Crystal record: TaTi5C4Si2 (P-3m1)

The starting structure is that of Ti3C2Si (P6_3/mmc), with 1/6 of the Ti replaced by Ta in one ordered arrangement.

How was it computed?
Structure relaxed by LDA in the program GPAW. Relaxed separately: the machine-learned potential PET-OMat-S.

Computing times, on virtual CPUs of a shared server
Method | k-points | One run
LDA (GPAW) | 13×13×2 | 2.2 min on 8 CPUs
PET-OMat-S | n/a | under 1 s on 1 CPU
One run is the wall time to compute the 12-atom cell from scratch, at fixed geometry with those k-points, plus any analysis of its bands, orbitals and charges, which differs between methods.

The density of states is a broadened average over interpolated bands, and can be 20% or more from the value at the Fermi level itself. The formation energy's elemental references include diamond-cubic C. The k-mesh alone can make changes of about 3% in the density of states, so its trend here is hardly resolved.

Where are the atoms?
Trigonal, P-3m1 (No. 164), with a = 3.038 Å, c = 17.540 Å
C 2d (1/3, 2/3, 0.4283), 2d (1/3, 2/3, 0.0752)
Si 2c (0, 0, 0.2523)
Ti 2d (2/3, 1/3, 0.3658), 2d (2/3, 1/3, 0.1383), 1b (0, 0, 1/2)
Ta 1a (0, 0, 0)

What does the calculation predict?
Formation energy (eV/atom): LDA gives −0.907, PET-OMat-S gives −0.847
Volume per atom (Å³): LDA gives 11.68, PET-OMat-S gives 12.28
Bulk modulus (GPa): PET-OMat-S gives 193
Density of states within 0.4 eV of E_F (states/eV per atom): LDA gives 0.31

It has no band gap in LDA, and the states at the Fermi level are mainly Ti d.

What is known of its stability?
At 0 K, PET-OMat-S finds no imaginary vibration in a supercell of 48 atoms.